Relaxed structures: W2Se3Te

The amount of S in a sheet of W2Se3Te was varied, by putting it in place of one Se atom (site 1 of 3) in cells of 36, 24 and 12 atoms. In each cell the atoms and the in-plane lattice relaxed.

A sheet of W2Se3Te, relaxed in HSE06 (VASP):
6
Lattice="3.3101 0 0 0 6.0492 0 0 0 16.7634" pbc="T T F"
Se 1.655 5.423 6.521
Te 0 2.334 6.767
W 0 6.045 8.287
W 1.655 3.835 8.469
Se 1.655 1.449 9.677
Se 0 4.424 10.242

A sheet of W2Se3Te, relaxed in PBEsol (GPAW):
6
Lattice="3.2843 0 0 0 6.0311 0 0 0 16.7634" pbc="T T F"
Se 1.642 5.396 6.504
Te 0 2.324 6.759
W 0 0.001 8.282
W 1.642 3.815 8.473
Se 1.642 1.452 9.685
Se 0 4.421 10.26

A sheet of W2Se3Te, relaxed in r2SCAN (VASP):
6
Lattice="3.3406 0 0 0 6.0857 0 0 0 16.7634" pbc="T T F"
Se 1.67 5.458 6.513
Te 0 2.356 6.756
W 0 6.082 8.284
W 1.67 3.862 8.473
Se 1.67 1.449 9.682
Se 0 4.446 10.254

S substituting for Se (site 1 of 3) in a sheet of W2Se3Te, 5.56% S, relaxed in HSE06 (VASP):
36
Lattice="9.8955 6.049 0 -9.8955 6.049 0 0 0 16.7634" pbc="T T F"
Se -8.243 5.42 6.529
Se -4.949 5.424 6.532
Se -1.655 5.427 6.508
Se 1.655 5.427 6.508
Se 4.949 5.424 6.532
Se 8.243 5.42 6.529
Te 0 2.318 6.75
Te -3.302 2.326 6.77
Te 3.302 2.326 6.77
Te -3.302 8.382 6.774
Te 0 8.388 6.767
Te 3.302 8.382 6.774
W -6.598 6.044 8.3
W -3.289 6.043 8.291
W 0 6.034 8.271
W 3.289 6.043 8.291
W 6.598 6.044 8.3
W 0 12.088 8.292
W -4.941 3.835 8.481
W -1.632 3.836 8.458
W 1.632 3.836 8.458
W 4.941 3.835 8.481
W -1.649 9.879 8.479
W 1.649 9.879 8.479
Se -1.641 1.461 9.684
Se 1.641 1.461 9.684
Se -4.946 7.504 9.687
Se -1.642 7.497 9.688
Se 1.642 7.497 9.688
Se 4.946 7.504 9.687
S 0 4.43 10.072
Se -3.27 4.426 10.247
Se 3.27 4.426 10.247
Se -6.593 4.427 10.257
Se 6.593 4.427 10.257
Se 0 10.479 10.255

S substituting for Se (site 1 of 3) in a sheet of W2Se3Te, 5.56% S, relaxed in PBEsol (GPAW):
36
Lattice="9.8375 6.0294 0 -9.8375 6.0294 0 0 0 16.7634" pbc="T T F"
Se -8.194 5.391 6.512
Se -4.92 5.395 6.516
Se -1.645 5.399 6.492
Se 1.645 5.399 6.492
Se 4.92 5.395 6.516
Se 8.194 5.391 6.512
Te 0 2.31 6.745
Te -3.283 2.318 6.764
Te 3.283 2.318 6.764
Te -3.283 8.356 6.768
Te 0 8.361 6.76
Te 3.283 8.356 6.768
W 0 0 8.288
W -6.56 6.034 8.296
W -3.27 6.033 8.287
W 0 6.026 8.268
W 3.27 6.033 8.287
W 6.56 6.034 8.296
W -4.912 3.817 8.484
W -1.623 3.817 8.463
W 1.623 3.817 8.463
W 4.912 3.817 8.484
W -1.639 9.841 8.482
W 1.639 9.841 8.482
Se -1.631 1.458 9.691
Se 1.631 1.458 9.691
Se -4.917 7.482 9.694
Se -1.632 7.476 9.696
Se 1.632 7.476 9.696
Se 4.917 7.482 9.694
S 0 4.421 10.087
Se -6.555 4.418 10.272
Se -3.252 4.416 10.262
Se 3.252 4.416 10.262
Se 6.555 4.418 10.272
Se 0 10.451 10.27

S substituting for Se (site 1 of 3) in a sheet of W2Se3Te, 5.56% S, relaxed in r2SCAN (VASP):
36
Lattice="10.0037 6.0839 0 -10.0037 6.0839 0 0 0 16.7634" pbc="T T F"
Se -8.333 5.452 6.522
Se -5.003 5.455 6.525
Se -1.673 5.459 6.499
Se 1.673 5.459 6.499
Se 5.003 5.455 6.525
Se 8.333 5.452 6.522
Te 0 2.342 6.742
Te -3.339 2.35 6.762
Te 3.339 2.35 6.762
Te -3.339 8.441 6.767
Te 0 8.447 6.759
Te 3.339 8.441 6.767
W -6.67 6.083 8.298
W -3.324 6.082 8.289
W 0 6.074 8.268
W 3.324 6.082 8.289
W 6.67 6.083 8.298
W 0 12.163 8.29
W -4.995 3.864 8.486
W -1.649 3.865 8.462
W 1.649 3.865 8.462
W 4.995 3.864 8.486
W -1.667 9.943 8.484
W 1.667 9.943 8.484
Se -1.659 1.456 9.688
Se 1.659 1.456 9.688
Se -5 7.533 9.691
Se -1.66 7.526 9.692
Se 1.66 7.526 9.692
Se 5 7.533 9.691
S 0 4.448 10.08
Se -6.665 4.445 10.267
Se -3.306 4.443 10.257
Se 3.306 4.443 10.257
Se 6.665 4.445 10.267
Se 0 10.532 10.265

S substituting for Se (site 1 of 3) in a sheet of W2Se3Te, 8.33% S, relaxed in HSE06 (VASP):
24
Lattice="6.6041 6.0494 0 -6.6041 6.0494 0 0 0 16.7634" pbc="T T F"
Se -4.951 5.416 6.534
Se -1.656 5.422 6.516
Se 1.656 5.422 6.516
Se 4.951 5.416 6.534
Te 0 2.323 6.759
Te -3.298 8.381 6.775
Te 0 8.391 6.775
Te 3.298 8.381 6.775
W -3.295 6.047 8.295
W 0 6.039 8.277
W 3.295 6.047 8.295
W 0 12.093 8.296
W -1.635 3.84 8.469
W 1.635 3.84 8.469
W -1.655 9.886 8.488
W 1.655 9.886 8.488
Se -4.957 7.502 9.684
Se -1.646 7.493 9.692
Se 1.646 7.493 9.692
Se 4.957 7.502 9.684
S 0 4.432 10.079
Se -3.278 4.427 10.252
Se 3.278 4.427 10.252
Se 0 10.482 10.259

S substituting for Se (site 1 of 3) in a sheet of W2Se3Te, 8.33% S, relaxed in PBEsol (GPAW):
24
Lattice="6.5541 6.0292 0 -6.5541 6.0292 0 0 0 16.7634" pbc="T T F"
Se -4.914 5.393 6.516
Se -1.643 5.399 6.501
Se 1.643 5.399 6.501
Se 4.914 5.393 6.516
Te 0 2.313 6.752
Te -3.273 8.351 6.767
Te 0 8.361 6.767
Te 3.273 8.351 6.767
W 0 0.001 8.294
W -3.271 6.033 8.294
W 0 6.027 8.278
W 3.271 6.033 8.294
W -1.623 3.816 8.469
W 1.623 3.816 8.469
W -1.643 9.842 8.486
W 1.643 9.842 8.486
Se -4.92 7.485 9.694
Se -1.634 7.477 9.701
Se 1.634 7.477 9.701
Se 4.92 7.485 9.694
S 0 4.42 10.095
Se -3.254 4.415 10.268
Se 3.254 4.415 10.268
Se 0 10.449 10.273

S substituting for Se (site 1 of 3) in a sheet of W2Se3Te, 8.33% S, relaxed in r2SCAN (VASP):
24
Lattice="6.6637 6.0835 0 -6.6637 6.0835 0 0 0 16.7634" pbc="T T F"
Se -4.996 5.453 6.526
Se -1.67 5.459 6.508
Se 1.67 5.459 6.508
Se 4.996 5.453 6.526
Te 0 2.344 6.749
Te -3.327 8.436 6.765
Te 0 8.446 6.766
Te 3.327 8.436 6.765
W -3.325 6.082 8.295
W 0 6.074 8.278
W 3.325 6.082 8.295
W 0 12.163 8.296
W -1.649 3.864 8.469
W 1.649 3.864 8.469
W -1.671 9.944 8.488
W 1.671 9.944 8.488
Se -5.002 7.537 9.69
Se -1.662 7.528 9.698
Se 1.662 7.528 9.698
Se 5.002 7.537 9.69
S 0 4.447 10.088
Se -3.308 4.442 10.262
Se 3.308 4.442 10.262
Se 0 10.53 10.269

S substituting for Se (site 1 of 3) in a sheet of W2Se3Te, 16.7% S, relaxed in HSE06 (VASP):
12
Lattice="3.2959 6.0456 0 -6.5917 0 0 0 0 16.7634" pbc="T T F"
Se -1.649 5.418 6.531
Se 1.649 5.418 6.531
Te -3.296 2.336 6.78
Te 0 2.33 6.771
W -3.296 6.041 8.3
W 0 6.038 8.297
W -1.637 3.835 8.483
W 1.637 3.835 8.483
Se -4.947 1.445 9.698
Se -1.644 1.445 9.698
S 0 4.427 10.095
Se -3.296 4.423 10.257

S substituting for Se (site 1 of 3) in a sheet of W2Se3Te, 16.7% S, relaxed in PBEsol (GPAW):
12
Lattice="3.2683 6.0264 0 -6.5366 0 0 0 0 16.7634" pbc="T T F"
Se -1.634 5.392 6.512
Se 1.634 5.392 6.512
Te -3.268 2.322 6.771
Te 0 2.316 6.763
W -3.268 -0.001 8.295
W 0 0.001 8.297
W -1.624 3.815 8.486
W 1.624 3.815 8.486
Se -4.906 1.452 9.709
Se -1.631 1.452 9.709
S 0 4.419 10.112
Se -3.268 4.417 10.275

S substituting for Se (site 1 of 3) in a sheet of W2Se3Te, 16.7% S, relaxed in r2SCAN (VASP):
12
Lattice="3.3233 6.0802 0 -6.6466 0 0 0 0 16.7634" pbc="T T F"
Se -1.663 5.452 6.521
Se 1.663 5.452 6.521
Te 0 2.347 6.76
Te -3.323 2.353 6.77
W -3.323 6.077 8.299
W 0 6.073 8.295
W -1.651 3.862 8.486
W 1.651 3.862 8.486
Se -4.988 1.449 9.706
Se -1.658 1.449 9.706
S 0 4.446 10.105
Se -3.323 4.443 10.271
